Relaxed structures: CdSn2ZnO4

Hydrostatic pressure was applied to CdSn2ZnO4. The atoms and the lattice relaxed at each pressure.

CdSn2ZnO4 (Imm2), unstable to distortion according to a learned potential, relaxed in r2SCAN+D3(BJ) (VASP):
{"group": "Imm2", "cell": {"a": 5.439, "b": 5.602, "c": 8.632}, "sites": [["Cd", "2b", 0, 0.5, 0.6501], ["O", "8e", 0.2441, 0.2638, 0.2597], ["Sn", "2a", 0, 0, 0.8803], ["Sn", "2b", 0, 0.5, 0.1298], ["Zn", "2a", 0, 0, 0.3012]]}

CdSn2ZnO4 (Imm2), unstable to distortion according to a learned potential, relaxed in LDA (CP2K):
{"group": "Imm2", "cell": {"a": 5.392, "b": 5.553, "c": 8.534}, "sites": [["Cd", "2b", 0, 0.5, 0.648], ["O", "8e", 0.244, 0.2626, 0.2594], ["Sn", "2a", 0, 0, 0.8822], ["Sn", "2b", 0, 0.5, 0.1282], ["Zn", "2a", 0, 0, 0.3041]]}

CdSn2ZnO4 (Imm2), at 1.5 GPa, relaxed in r2SCAN+D3(BJ) (VASP):
{"group": "Imm2", "cell": {"a": 5.411, "b": 5.585, "c": 8.342}, "sites": [["Cd", "2b", 0, 0.5, 0.644], ["O", "8e", 0.2445, 0.2641, 0.2605], ["Sn", "2a", 0, 0, 0.8843], ["Sn", "2b", 0, 0.5, 0.1259], ["Zn", "2a", 0, 0, 0.3038]]}

CdSn2ZnO4 (Imm2), at 1.5 GPa, relaxed in rev-vdW-DF2 (VASP):
{"group": "Imm2", "cell": {"a": 5.477, "b": 5.635, "c": 8.404}, "sites": [["Cd", "2b", 0, 0.5, 0.646], ["O", "8e", 0.2441, 0.2627, 0.2597], ["Sn", "2a", 0, 0, 0.8849], ["Sn", "2b", 0, 0.5, 0.1243], ["Zn", "2a", 0, 0, 0.306]]}

CdSn2ZnO4 (Imm2), at 1.5 GPa, relaxed in LDA (CP2K):
{"group": "Imm2", "cell": {"a": 5.364, "b": 5.537, "c": 8.245}, "sites": [["Cd", "2b", 0, 0.5, 0.642], ["O", "8e", 0.2443, 0.2628, 0.2602], ["Sn", "2a", 0, 0, 0.8861], ["Sn", "2b", 0, 0.5, 0.1242], ["Zn", "2a", 0, 0, 0.307]]}

CdSn2ZnO4 (Imm2), at 3 GPa, relaxed in r2SCAN+D3(BJ) (VASP):
{"group": "Imm2", "cell": {"a": 5.389, "b": 5.571, "c": 8.13}, "sites": [["Cd", "2b", 0, 0.5, 0.6393], ["O", "8e", 0.2447, 0.2643, 0.2612], ["Sn", "2a", 0, 0, 0.8873], ["Sn", "2b", 0, 0.5, 0.123], ["Zn", "2a", 0, 0, 0.3058]]}

CdSn2ZnO4 (Imm2), at 3 GPa, relaxed in rev-vdW-DF2 (VASP):
{"group": "Imm2", "cell": {"a": 5.449, "b": 5.619, "c": 8.15}, "sites": [["Cd", "2b", 0, 0.5, 0.64], ["O", "8e", 0.2444, 0.2628, 0.2605], ["Sn", "2a", 0, 0, 0.8884], ["Sn", "2b", 0, 0.5, 0.1207], ["Zn", "2a", 0, 0, 0.309]]}

CdSn2ZnO4 (Imm2), at 3 GPa, relaxed in LDA (CP2K):
{"group": "Imm2", "cell": {"a": 5.341, "b": 5.523, "c": 8.042}, "sites": [["Cd", "2b", 0, 0.5, 0.6373], ["O", "8e", 0.2445, 0.2629, 0.2607], ["Sn", "2a", 0, 0, 0.8888], ["Sn", "2b", 0, 0.5, 0.1212], ["Zn", "2a", 0, 0, 0.3098]]}

CdSn2ZnO4 (Imm2), at 6 GPa, relaxed in r2SCAN+D3(BJ) (VASP):
{"group": "Imm2", "cell": {"a": 5.355, "b": 5.546, "c": 7.817}, "sites": [["Cd", "2b", 0, 0.5, 0.3681], ["O", "8e", 0.2449, 0.2645, 0.7379], ["Sn", "2a", 0, 0, 0.1083], ["Sn", "2b", 0, 0.5, 0.8818], ["Zn", "2a", 0, 0, 0.6902]]}

CdSn2ZnO4 (Imm2), at 6 GPa, relaxed in rev-vdW-DF2 (VASP):
{"group": "Imm2", "cell": {"a": 5.409, "b": 5.592, "c": 7.797}, "sites": [["Cd", "2b", 0, 0.5, 0.3687], ["O", "8e", 0.2447, 0.263, 0.7385], ["Sn", "2a", 0, 0, 0.1065], ["Sn", "2b", 0, 0.5, 0.8849], ["Zn", "2a", 0, 0, 0.6862]]}

CdSn2ZnO4 (Imm2), at 6 GPa, relaxed in LDA (CP2K):
{"group": "Imm2", "cell": {"a": 5.307, "b": 5.5, "c": 7.737}, "sites": [["Cd", "2b", 0, 0.5, 0.3698], ["O", "8e", 0.2447, 0.2631, 0.7384], ["Sn", "2a", 0, 0, 0.107], ["Sn", "2b", 0, 0.5, 0.8836], ["Zn", "2a", 0, 0, 0.686]]}
